Relaxed structures: TiFePt2

Films of TiFePt2 with (100) faces were cut to different thicknesses. Each has the bulk's composition, and bare surfaces. Indices refer to the conventional cell of the ordered crystal (I4/mmm). On the tetragonal axes of the simpler crystal in which Ti and Fe aren't told apart, (100) is of the type {110}. The in-plane lattice was held at the bulk's, and all atoms relaxed.

The (100) surface of TiFePt2 (I4/mmm), 3.8 Å film, spin-polarized, relaxed in r2SCAN (doubtful):
8
Lattice="7.645 0 0 0 3.8877 0 0 0 14.9181" pbc="T T F"
Pt 1.932 0 6.525
Pt 5.713 0 6.525
Fe 0 1.944 6.52
Ti 3.822 1.944 6.563
Ti 0 0 8.355
Fe 3.822 0 8.398
Pt 1.891 1.944 8.393
Pt 5.754 1.944 8.393

The (100) surface of TiFePt2 (I4/mmm), 3.8 Å film, spin-polarized, relaxed in PBEsol (doubtful):
8
Lattice="7.6206 0 0 0 3.8362 0 0 0 14.9181" pbc="T T F"
Pt 1.859 0 6.534
Pt 5.762 0 6.534
Ti 3.81 1.918 6.551
Fe 0 1.918 6.694
Fe 3.81 0 8.224
Ti 0 0 8.367
Pt 1.952 1.918 8.384
Pt 5.669 1.918 8.384

The (100) surface of TiFePt2 (I4/mmm), 5.8 Å film, spin-polarized, relaxed in r2SCAN (doubtful):
12
Lattice="7.645 0 0 0 3.8877 0 0 0 16.8362" pbc="T T F"
Fe 0 1.944 6.436
Pt 1.896 0 6.535
Pt 5.749 0 6.535
Ti 3.822 1.944 6.487
Ti 0 0 8.418
Fe 3.822 0 8.418
Pt 1.948 1.944 8.418
Pt 5.697 1.944 8.418
Pt 1.896 0 10.301
Pt 5.749 0 10.301
Ti 3.822 1.944 10.35
Fe 0 1.944 10.4

The (100) surface of TiFePt2 (I4/mmm), 5.8 Å film, spin-polarized, relaxed in PBEsol (doubtful):
12
Lattice="7.6206 0 0 0 3.8362 0 0 0 16.8362" pbc="T T F"
Fe 0 1.918 6.486
Pt 1.878 0 6.552
Pt 5.743 0 6.552
Ti 3.81 1.918 6.601
Ti 0 0 8.418
Fe 3.81 0 8.418
Pt 1.913 1.918 8.418
Pt 5.708 1.918 8.418
Ti 3.81 1.918 10.235
Pt 1.878 0 10.284
Pt 5.743 0 10.284
Fe 0 1.918 10.35

The (100) surface of TiFePt2 (I4/mmm), 7.7 Å film, spin-polarized, relaxed in r2SCAN (doubtful):
16
Lattice="7.645 0 0 0 3.8877 0 0 0 18.7543" pbc="T T F"
Fe 0 1.944 6.367
Pt 1.871 0 6.523
Pt 5.774 0 6.523
Ti 3.822 1.944 6.486
Fe 3.822 0 8.325
Ti 0 0 8.394
Pt 1.909 1.944 8.414
Pt 5.736 1.944 8.414
Pt 1.914 0 10.341
Pt 5.731 0 10.341
Fe 0 1.944 10.429
Ti 3.822 1.944 10.361
Pt 1.952 1.944 12.232
Pt 5.693 1.944 12.232
Ti 0 0 12.268
Fe 3.822 0 12.387

The (100) surface of TiFePt2 (I4/mmm), 7.7 Å film, spin-polarized, relaxed in PBEsol (doubtful):
16
Lattice="7.6206 0 0 0 3.8362 0 0 0 18.7543" pbc="T T F"
Fe 0 1.918 6.476
Pt 1.836 0 6.558
Pt 5.784 0 6.558
Ti 3.81 1.918 6.587
Fe 3.81 0 8.303
Pt 1.893 1.918 8.426
Pt 5.727 1.918 8.426
Ti 0 0 8.458
Pt 1.917 0 10.328
Pt 5.703 0 10.328
Ti 3.81 1.918 10.296
Fe 0 1.918 10.451
Ti 0 0 12.167
Pt 1.974 1.918 12.196
Pt 5.646 1.918 12.196
Fe 3.81 0 12.278
